Relaxed structures: ScHf2Si2

In ScHf2Si2, one Si atom in 12 was replaced by Al, As or Sn. All runs used one cell of 30 atoms, in which the atoms and the lattice relaxed.

ScHf2Si2 (P4/mbm), relaxed in r2SCAN+SOC:
{"group": "P4/mbm", "cell": {"a": 7.015, "c": 3.696}, "sites": [["Hf", "4h", 0.1703, 0.6703, 0.5], ["Sc", "2a", 0, 0, 0], ["Si", "4g", 0.1242, 0.3758, 0]]}

ScHf2Si2 (P4/mbm), relaxed in HSE06:
{"group": "P4/mbm", "cell": {"a": 7.016, "c": 3.718}, "sites": [["Hf", "4h", 0.1694, 0.6694, 0.5], ["Sc", "2a", 0, 0, 0], ["Si", "4g", 0.125, 0.375, 0]]}

Al substituting for Si in ScHf2Si2 (P4/mbm), 1 in 12, relaxed in r2SCAN:
{"group": "Amm2", "cell": {"a": 10.979, "b": 10.02, "c": 10.002}, "sites": [["Al", "2a", 0, 0, 0.8756], ["Hf", "2b", 0.5, 0, 0.3275], ["Hf", "2b", 0.5, 0, 0.6729], ["Hf", "4c", 0.1668, 0, 0.3288], ["Hf", "4c", 0.1693, 0, 0.6663], ["Hf", "4e", 0.5, 0.1704, 0.9998], ["Hf", "8f", 0.1693, 0.1752, 0.0029], ["Sc", "4d", 0, 0.248, 0.249], ["Sc", "8f", 0.3338, 0.2499, 0.2499], ["Si", "2a", 0, 0, 0.1238], ["Si", "4c", 0.3308, 0, 0.8766], ["Si", "4c", 0.3333, 0, 0.1244], ["Si", "4d", 0, 0.1238, 0.5007], ["Si", "8f", 0.3356, 0.1239, 0.4995]]}

Al substituting for Si in ScHf2Si2 (P4/mbm), 1 in 12, relaxed in PBEsol:
{"group": "Amm2", "cell": {"a": 10.848, "b": 9.963, "c": 9.947}, "sites": [["Al", "2a", 0, 0, 0.8754], ["Hf", "2b", 0.5, 0, 0.3261], ["Hf", "2b", 0.5, 0, 0.6744], ["Hf", "4c", 0.1669, 0, 0.3281], ["Hf", "4c", 0.1696, 0, 0.6671], ["Hf", "4e", 0.5, 0.1711, 0.9997], ["Hf", "8f", 0.1692, 0.1764, 0.003], ["Sc", "4d", 0, 0.2477, 0.249], ["Sc", "8f", 0.3338, 0.2499, 0.2499], ["Si", "2a", 0, 0, 0.1238], ["Si", "4c", 0.3304, 0, 0.8767], ["Si", "4c", 0.3331, 0, 0.1241], ["Si", "4d", 0, 0.1237, 0.5008], ["Si", "8f", 0.3359, 0.1237, 0.4994]]}

Al substituting for Si in ScHf2Si2 (P4/mbm), 1 in 12, relaxed in r2SCAN+SOC:
{"group": "Amm2", "cell": {"a": 10.984, "b": 10.007, "c": 9.991}, "sites": [["Al", "2a", 0, 0, 0.8756], ["Hf", "2b", 0.5, 0, 0.3279], ["Hf", "2b", 0.5, 0, 0.6725], ["Hf", "4c", 0.1669, 0, 0.3291], ["Hf", "4c", 0.1693, 0, 0.6663], ["Hf", "4e", 0.5, 0.1702, 0.9998], ["Hf", "8f", 0.1694, 0.1748, 0.0028], ["Sc", "4d", 0, 0.248, 0.249], ["Sc", "8f", 0.3338, 0.2499, 0.2499], ["Si", "2a", 0, 0, 0.1238], ["Si", "4c", 0.331, 0, 0.8764], ["Si", "4c", 0.3334, 0, 0.1245], ["Si", "4d", 0, 0.1239, 0.5006], ["Si", "8f", 0.3355, 0.124, 0.4996]]}

Al substituting for Si in ScHf2Si2 (P4/mbm), 1 in 12, relaxed in HSE06:
{"group": "Amm2", "cell": {"a": 11.052, "b": 10.02, "c": 9.985}, "sites": [["Al", "2a", 0, 0, 0.8746], ["Hf", "2b", 0.5, 0, 0.3289], ["Hf", "2b", 0.5, 0, 0.6712], ["Hf", "4c", 0.1665, 0, 0.3296], ["Hf", "4c", 0.1692, 0, 0.6651], ["Hf", "4e", 0.5, 0.1696, 0.0001], ["Hf", "8f", 0.1696, 0.1741, 0.0032], ["Sc", "4d", 0, 0.2481, 0.2489], ["Sc", "8f", 0.3338, 0.2499, 0.2497], ["Si", "2a", 0, 0, 0.1244], ["Si", "4c", 0.3312, 0, 0.8756], ["Si", "4c", 0.3334, 0, 0.1256], ["Si", "4d", 0, 0.1249, 0.501], ["Si", "8f", 0.3354, 0.1249, 0.4995]]}

As substituting for Si in ScHf2Si2 (P4/mbm), 1 in 12, relaxed in r2SCAN:
{"group": "Amm2", "cell": {"a": 11.1, "b": 9.911, "c": 9.963}, "sites": [["As", "2a", 0, 0, 0.8696], ["Hf", "2b", 0.5, 0, 0.3296], ["Hf", "2b", 0.5, 0, 0.6703], ["Hf", "4c", 0.1678, 0, 0.3303], ["Hf", "4c", 0.1692, 0, 0.6668], ["Hf", "4e", 0.5, 0.1697, 0.0003], ["Hf", "8f", 0.1667, 0.17, 0.0015], ["Sc", "4d", 0, 0.2489, 0.249], ["Sc", "8f", 0.3331, 0.2497, 0.7502], ["Si", "2a", 0, 0, 0.1313], ["Si", "4c", 0.3328, 0, 0.8761], ["Si", "4c", 0.3335, 0, 0.1244], ["Si", "4d", 0, 0.1247, 0.4999], ["Si", "8f", 0.334, 0.1247, 0.4997]]}

As substituting for Si in ScHf2Si2 (P4/mbm), 1 in 12, relaxed in PBEsol:
{"group": "Amm2", "cell": {"a": 10.963, "b": 9.858, "c": 9.907}, "sites": [["As", "2a", 0, 0, 0.8706], ["Hf", "2b", 0.5, 0, 0.3285], ["Hf", "2b", 0.5, 0, 0.6715], ["Hf", "4c", 0.1677, 0, 0.3295], ["Hf", "4c", 0.1689, 0, 0.6684], ["Hf", "4e", 0.5, 0.1708, 0.0002], ["Hf", "8f", 0.1666, 0.1708, 0.0011], ["Sc", "4d", 0, 0.249, 0.2492], ["Sc", "8f", 0.3331, 0.2498, 0.7501], ["Si", "2a", 0, 0, 0.1307], ["Si", "4c", 0.3331, 0, 0.8761], ["Si", "4c", 0.3334, 0, 0.1243], ["Si", "4d", 0, 0.1245, 0.4998], ["Si", "8f", 0.3339, 0.1246, 0.4998]]}

As substituting for Si in ScHf2Si2 (P4/mbm), 1 in 12, relaxed in r2SCAN+SOC:
{"group": "Amm2", "cell": {"a": 11.091, "b": 9.904, "c": 9.959}, "sites": [["As", "2a", 0, 0, 0.8694], ["Hf", "2b", 0.5, 0, 0.3298], ["Hf", "2b", 0.5, 0, 0.6701], ["Hf", "4c", 0.1678, 0, 0.3306], ["Hf", "4c", 0.1692, 0, 0.6666], ["Hf", "4e", 0.5, 0.1696, 0.0003], ["Hf", "8f", 0.1667, 0.1698, 0.0015], ["Sc", "4d", 0, 0.2489, 0.249], ["Sc", "8f", 0.3332, 0.2497, 0.7502], ["Si", "2a", 0, 0, 0.1315], ["Si", "4c", 0.3329, 0, 0.876], ["Si", "4c", 0.3334, 0, 0.1245], ["Si", "4d", 0, 0.1248, 0.4998], ["Si", "8f", 0.334, 0.1248, 0.4997]]}

As substituting for Si in ScHf2Si2 (P4/mbm), 1 in 12, relaxed in HSE06:
{"group": "Amm2", "cell": {"a": 11.134, "b": 9.916, "c": 9.963}, "sites": [["As", "2a", 0, 0, 0.8691], ["Hf", "2b", 0.5, 0, 0.3304], ["Hf", "2b", 0.5, 0, 0.6695], ["Hf", "4c", 0.1678, 0, 0.331], ["Hf", "4c", 0.169, 0, 0.6662], ["Hf", "4e", 0.5, 0.169, 0.0002], ["Hf", "8f", 0.1664, 0.1692, 0.0015], ["Sc", "4d", 0, 0.249, 0.249], ["Sc", "8f", 0.3329, 0.2497, 0.7501], ["Si", "2a", 0, 0, 0.1322], ["Si", "4c", 0.3327, 0, 0.8753], ["Si", "4c", 0.3335, 0, 0.1252], ["Si", "4d", 0, 0.1255, 0.4998], ["Si", "8f", 0.3339, 0.1255, 0.4998]]}

Sn substituting for Si in ScHf2Si2 (P4/mbm), 1 in 12, relaxed in r2SCAN:
{"group": "Amm2", "cell": {"a": 11.137, "b": 9.993, "c": 10.014}, "sites": [["Hf", "2b", 0.5, 0, 0.3277], ["Hf", "2b", 0.5, 0, 0.6723], ["Hf", "4c", 0.1682, 0, 0.33], ["Hf", "4c", 0.1745, 0, 0.6608], ["Hf", "4e", 0.5, 0.1687, 0], ["Hf", "8f", 0.1716, 0.1754, 0.0061], ["Sc", "4d", 0, 0.2444, 0.2476], ["Sc", "8f", 0.3351, 0.2497, 0.7499], ["Si", "2a", 0, 0, 0.1315], ["Si", "4c", 0.332, 0, 0.8764], ["Si", "4c", 0.3341, 0, 0.1248], ["Si", "4d", 0, 0.1246, 0.501], ["Si", "8f", 0.3375, 0.1245, 0.4984], ["Sn", "2a", 0, 0, 0.8697]]}

Sn substituting for Si in ScHf2Si2 (P4/mbm), 1 in 12, relaxed in PBEsol:
{"group": "Amm2", "cell": {"a": 10.975, "b": 9.947, "c": 9.968}, "sites": [["Hf", "2b", 0.5, 0, 0.3261], ["Hf", "2b", 0.5, 0, 0.674], ["Hf", "4c", 0.1682, 0, 0.3294], ["Hf", "4c", 0.1747, 0, 0.6618], ["Hf", "4e", 0.5, 0.1694, 0.9997], ["Hf", "8f", 0.1714, 0.1766, 0.0059], ["Sc", "4d", 0, 0.2442, 0.2479], ["Sc", "8f", 0.335, 0.2497, 0.7499], ["Si", "2a", 0, 0, 0.1314], ["Si", "4c", 0.3315, 0, 0.8765], ["Si", "4c", 0.3338, 0, 0.1246], ["Si", "4d", 0, 0.1245, 0.5014], ["Si", "8f", 0.3381, 0.1243, 0.4982], ["Sn", "2a", 0, 0, 0.8697]]}

Sn substituting for Si in ScHf2Si2 (P4/mbm), 1 in 12, relaxed in r2SCAN+SOC:
{"group": "Amm2", "cell": {"a": 11.135, "b": 9.984, "c": 10.006}, "sites": [["Hf", "2b", 0.5, 0, 0.3281], ["Hf", "2b", 0.5, 0, 0.672], ["Hf", "4c", 0.1683, 0, 0.3303], ["Hf", "4c", 0.1745, 0, 0.6607], ["Hf", "4e", 0.5, 0.1684, 0.0001], ["Hf", "8f", 0.1716, 0.175, 0.0059], ["Sc", "4d", 0, 0.2444, 0.2475], ["Sc", "8f", 0.3351, 0.2496, 0.7499], ["Si", "2a", 0, 0, 0.1315], ["Si", "4c", 0.332, 0, 0.8764], ["Si", "4c", 0.3341, 0, 0.1249], ["Si", "4d", 0, 0.1246, 0.5009], ["Si", "8f", 0.3375, 0.1246, 0.4984], ["Sn", "2a", 0, 0, 0.8697]]}

Sn substituting for Si in ScHf2Si2 (P4/mbm), 1 in 12, relaxed in HSE06:
{"group": "Amm2", "cell": {"a": 11.212, "b": 9.991, "c": 9.991}, "sites": [["Hf", "2b", 0.5, 0, 0.3292], ["Hf", "2b", 0.5, 0, 0.6701], ["Hf", "4c", 0.1682, 0, 0.3305], ["Hf", "4c", 0.1738, 0, 0.6597], ["Hf", "4e", 0.5, 0.1678, 0.0006], ["Hf", "8f", 0.1713, 0.1742, 0.0064], ["Sc", "4d", 0, 0.2446, 0.2472], ["Sc", "8f", 0.3348, 0.2496, 0.7498], ["Si", "2a", 0, 0, 0.1323], ["Si", "4c", 0.3323, 0, 0.8756], ["Si", "4c", 0.3343, 0, 0.1259], ["Si", "4d", 0, 0.1254, 0.5007], ["Si", "8f", 0.3372, 0.1253, 0.4985], ["Sn", "2a", 0, 0, 0.8694]]}
